Relaxed structures: Ca3Au8Si3

One point defect at a time was put into Ca3Au8Si3: Si vacancy (5-fold site); Au vacancy (site 2 of 4); Si-on-Au antisite (site 4 of 4). The perfect cell has 28 atoms. Its lattice was held, and the atoms relaxed.

A neutral Si vacancy (5-fold site) in Ca3Au8Si3 (P-1), 28-atom cell, relaxed in PBEsol:
27
Lattice="7.9336 -2.2372 -0.0334 3.356 2.2408 7.4259 -0.0072 -8.9743 0.0065" pbc="T T T"
Ca 7.904 -6.69 0.014
Au 2.255 -6.745 0.295
Au 2.217 -2.227 0.272
Au 5.069 -6.771 1.234
Au 5.259 -2.176 1.281
Ca 3.363 -4.423 1.978
Ca 3.297 -0.043 2.074
Si 1.174 -6.803 2.433
Au 6.56 -8.858 2.482
Si 1.172 -2.21 2.462
Au 6.473 -4.602 2.637
Au 8.071 -2.261 2.903
Au 8.32 -6.735 3.236
Si 5.62 -6.781 3.714
Si 5.599 -2.241 3.739
Au 3.061 -6.695 4.066
Au 3.067 -2.226 4.182
Au 4.683 0.027 4.942
Si 10.16 -6.693 5.019
Au 4.731 -4.524 5.009
Ca 8.002 -0.125 5.347
Ca 8.023 -4.352 5.387
Au 6.256 -6.746 6.122
Au 6.092 -2.233 6.173
Au 9.01 -6.736 7.088
Ca 3.395 -6.767 7.247
Au 8.995 -2.224 7.234

A neutral Au vacancy (site 2 of 4) in Ca3Au8Si3 (P-1), 28-atom cell, relaxed in PBEsol:
27
Lattice="7.9336 -2.2372 -0.0334 3.356 2.2408 7.4259 -0.0072 -8.9743 0.0065" pbc="T T T"
Ca 7.928 -2.222 0.088
Au 2.215 -6.739 0.238
Au 2.242 -2.234 0.256
Au 5.093 -2.224 1.193
Au 5.232 -6.742 1.345
Ca 3.343 -8.94 2.024
Ca 3.349 -4.513 1.994
Si 1.126 -6.675 2.365
Si 1.133 -2.296 2.368
Au 6.655 -9.186 2.536
Au 6.643 -4.27 2.536
Au 8.174 -6.719 3.134
Si 5.586 -2.252 3.671
Si 5.62 -6.714 3.754
Au 2.941 -2.169 4.129
Au 2.858 -6.802 4.197
Au 4.655 -4.527 4.853
Au 4.838 0.028 4.863
Si 10.088 -6.702 4.977
Si 2.403 -0.018 5.229
Ca 7.944 -4.433 5.331
Ca 7.973 -0.055 5.352
Au 6.144 -2.262 6.113
Au 6.165 -6.719 6.176
Au 9.03 -6.699 7.129
Au 9.008 -2.274 7.165
Ca 3.366 -2.271 7.411

A neutral Si-on-Au antisite (site 4 of 4) in Ca3Au8Si3 (P-1), 28-atom cell, relaxed in PBEsol:
28
Lattice="7.9336 -2.2372 -0.0334 3.356 2.2408 7.4259 -0.0072 -8.9743 0.0065" pbc="T T T"
Ca 7.914 -6.658 -0.003
Ca 7.898 -2.305 -0.006
Au 2.118 -6.728 0.166
Au 2.26 -2.249 0.254
Au 5.133 -6.723 1.238
Au 5.095 -2.246 1.221
Ca 3.323 -8.95 1.999
Ca 3.328 -4.51 2.021
Si 1.162 -6.732 2.375
Si 1.171 -2.242 2.389
Au 6.542 -8.978 2.53
Au 6.507 -4.47 2.557
Au 8.288 -6.714 3.148
Au 8.283 -2.248 3.177
Si 5.655 -2.205 3.638
Si 5.659 -6.741 3.663
Au 3.044 -6.715 4.211
Au 3.062 -2.268 4.206
Au 4.717 0.003 4.918
Si 10.126 -2.246 5.007
Si 10.237 -6.724 5.088
Si 4.799 -4.489 5.07
Ca 7.969 -4.509 5.395
Ca 7.973 0.023 5.367
Au 6.105 -6.741 6.112
Au 6.115 -2.241 6.087
Au 9.015 -2.246 7.133
Au 9.04 -6.729 7.166
